Relaxed structures: Ru3Ir

The amount of Pt in Ru3Ir was varied, by putting it in place of one Ir atom (site 2 of 3) in cells of 36 and 24 atoms. In each cell the atoms and the lattice relaxed.

Ru3Ir (P3m1), relaxed in r2SCAN (VASP):
{"group": "P3m1", "cell": {"a": 2.716, "c": 25.798}, "sites": [["Ir", "1b", "1/3", "2/3", 0.2079], ["Ir", "1b", "1/3", "2/3", 0.3766], ["Ir", "1c", "2/3", "1/3", 0.9571], ["Ru", "1b", "1/3", "2/3", 0.0421], ["Ru", "1b", "1/3", "2/3", 0.5429], ["Ru", "1b", "1/3", "2/3", 0.7082], ["Ru", "1b", "1/3", "2/3", 0.8721], ["Ru", "1c", "2/3", "1/3", 0.1231], ["Ru", "1c", "2/3", "1/3", 0.2923], ["Ru", "1c", "2/3", "1/3", 0.4615], ["Ru", "1c", "2/3", "1/3", 0.6256], ["Ru", "1c", "2/3", "1/3", 0.7906]]}

Pt substituting for Ir (site 2 of 3) in Ru3Ir (P3m1), 11.1% Pt, relaxed in r2SCAN (VASP):
{"group": "P31m", "cell": {"a": 4.707, "c": 25.813}, "sites": [["Ir", "1a", 0, 0, 0.2076], ["Ir", "2b", "1/3", "2/3", 0.2074], ["Ir", "2b", "1/3", "2/3", 0.3762], ["Ir", "3c", 0, 0.3334, 0.9573], ["Pt", "1a", 0, 0, 0.3764], ["Ru", "1a", 0, 0, 0.0421], ["Ru", "1a", 0, 0, 0.543], ["Ru", "1a", 0, 0, 0.7084], ["Ru", "1a", 0, 0, 0.8724], ["Ru", "2b", "1/3", "2/3", 0.0421], ["Ru", "2b", "1/3", "2/3", 0.5433], ["Ru", "2b", "1/3", "2/3", 0.7086], ["Ru", "2b", "1/3", "2/3", 0.8725], ["Ru", "3c", 0, 0.3329, 0.123], ["Ru", "3c", 0, 0.3332, 0.6256], ["Ru", "3c", 0, 0.3335, 0.7909], ["Ru", "3c", 0, 0.3341, 0.2911], ["Ru", "3c", 0, 0.3348, 0.4621]]}

Pt substituting for Ir (site 2 of 3) in Ru3Ir (P3m1), 11.1% Pt, relaxed in PBEsol (Quantum ESPRESSO):
{"group": "P31m", "cell": {"a": 4.678, "c": 25.668}, "sites": [["Ir", "1a", 0, 0, 0.2076], ["Ir", "2b", "1/3", "2/3", 0.2075], ["Ir", "2b", "1/3", "2/3", 0.3762], ["Ir", "3c", 0, 0.3334, 0.9573], ["Pt", "1a", 0, 0, 0.3764], ["Ru", "1a", 0, 0, 0.0421], ["Ru", "1a", 0, 0, 0.543], ["Ru", "1a", 0, 0, 0.7084], ["Ru", "1a", 0, 0, 0.8725], ["Ru", "2b", "1/3", "2/3", 0.042], ["Ru", "2b", "1/3", "2/3", 0.5433], ["Ru", "2b", "1/3", "2/3", 0.7086], ["Ru", "2b", "1/3", "2/3", 0.8725], ["Ru", "3c", 0, 0.333, 0.1231], ["Ru", "3c", 0, 0.3332, 0.6256], ["Ru", "3c", 0, 0.3335, 0.7909], ["Ru", "3c", 0, 0.3338, 0.2911], ["Ru", "3c", 0, 0.3348, 0.4619]]}

Pt substituting for Ir (site 2 of 3) in Ru3Ir (P3m1), 16.7% Pt, relaxed in r2SCAN (VASP):
24
Lattice="2.7165 0 0 -1.3582 2.3525 0 0 0 51.7549" pbc="T T T"
Ru 0 1.568 1.054
Ru 1.358 0.784 3.14
Ir 0 1.568 5.334
Ru 1.358 0.784 7.473
Pt 0 1.568 9.744
Ru 1.358 0.784 12.031
Ru 0 1.568 14.097
Ru 1.358 0.784 16.23
Ru 0 1.568 18.371
Ru 1.358 0.784 20.497
Ru 0 1.568 22.594
Ir 1.358 0.784 24.793
Ru 0 1.568 26.993
Ru 1.358 0.784 29.077
Ir 0 1.568 31.268
Ru 1.358 0.784 33.445
Ir 0 1.568 35.623
Ru 1.358 0.784 37.817
Ru 0 1.568 39.916
Ru 1.358 0.784 42.05
Ru 0 1.568 44.183
Ru 1.358 0.784 46.312
Ru 0 1.568 48.411
Ir 1.358 0.784 50.608

Pt substituting for Ir (site 2 of 3) in Ru3Ir (P3m1), 16.7% Pt, relaxed in PBEsol (Quantum ESPRESSO):
24
Lattice="2.6996 0 0 -1.3498 2.338 0 0 0 51.4476" pbc="T T T"
Ru 0 1.559 1.051
Ru 1.35 0.779 3.128
Ir 0 1.559 5.307
Ru 1.35 0.779 7.436
Pt 0 1.559 9.685
Ru 1.35 0.779 11.95
Ru 0 1.559 14.008
Ru 1.35 0.779 16.129
Ru 0 1.559 18.256
Ru 1.35 0.779 20.371
Ru 0 1.559 22.458
Ir 1.35 0.779 24.643
Ru 0 1.559 26.828
Ru 1.35 0.779 28.904
Ir 0 1.559 31.082
Ru 1.35 0.779 33.247
Ir 0 1.559 35.411
Ru 1.35 0.779 37.591
Ru 0 1.559 39.681
Ru 1.35 0.779 41.803
Ru 0 1.559 43.922
Ru 1.35 0.779 46.04
Ru 0 1.559 48.129
Ir 1.35 0.779 50.313
